Computed properties of MgZnSi2Sb3P (P1)

MgZnSi2Sb3P was modelled from MgZnSi2P4 (I-4) by replacing 75% of the P by Sb in an ordered pattern.

Structure relaxed by HSE06 in our DFT code. Also run on that structure: the hybrid HISS (our DFT code). Relaxed separately: r2SCAN (our DFT code).

Computing times, on virtual CPUs of a shared AMD EPYC server
Method | k-points | One run
HSE06 (our DFT code) | 7×7×7 | 2.5 min on 8 CPUs
HSE06 (VASP) | 3×3×3 | not given
r2SCAN (our DFT code) | 7×7×7 | 2.4 min on 2 CPUs
GLLB-SC (GPAW) | 7×7×7 | not given
HISS (our DFT code) | 4×4×4 | 63 s on 2 CPUs
One run is the wall time to compute the 8-atom cell from scratch, at fixed geometry with those k-points, plus any analysis of its bands, orbitals and charges, which differs between methods. Semilocal runs correct the energies, forces and stresses of HSE06 (VASP) for a coarse k-mesh, and a single run's time leaves them out.

Spin-orbit coupling is left out of the properties listed below, though the crystal holds Sb. The formation energy's elemental references include orthorhombic P. HISS is a doubly range-separated hybrid on PBE, with exact exchange only at middle range.

The crystal is triclinic, P1 (No. 1), with a = 5.994 Å, b = 6.092 Å, c = 7.113 Å, α = 64.7°, β = 66.0°, γ = 89.5°. Its sites are Mg (0.964, 0.963, 0.026); Si (0.513, 0.513, 0.012), (0.739, 0.275, 0.487); Sb (0.395, 0.879, 0.741), (0.133, 0.153, 0.251), (0.866, 0.389, 0.743); P (0.611, 0.591, 0.258); Zn (0.280, 0.738, 0.482). Mg has 1 P at 2.53 and 3 Sb at 2.75 to 2.81 Å; Zn has 1 P at 2.43 and 3 Sb at 2.65 to 2.73 Å; Si has 1 P at 2.28 to 2.29 and 3 Sb at 2.57 to 2.60 Å.

Band gap (eV): HSE06 gives 1.26, r2SCAN gives 0.91, HISS gives 1.52
Formation energy (eV/atom): HSE06 gives −0.132, r2SCAN gives −0.129
Volume per atom (Å³): HSE06 gives 26.30, r2SCAN gives 26.30
Harmonic-mean electron mass (m_e): r2SCAN gives 0.180
Harmonic-mean hole mass (m_e): r2SCAN gives 0.19

In HSE06 the gap is indirect; the valence edge is mainly Sb p. N12 in the program VASP disagrees on the formation energy, giving 0.004 eV/atom.

At 0 K, PBEsol in our DFT code finds no imaginary vibration at the zone centre. Its HSE06 energy of mixing from MgZnSi2P4 and MgZnSi2Sb4 in the I-4 structure is +26 meV/atom.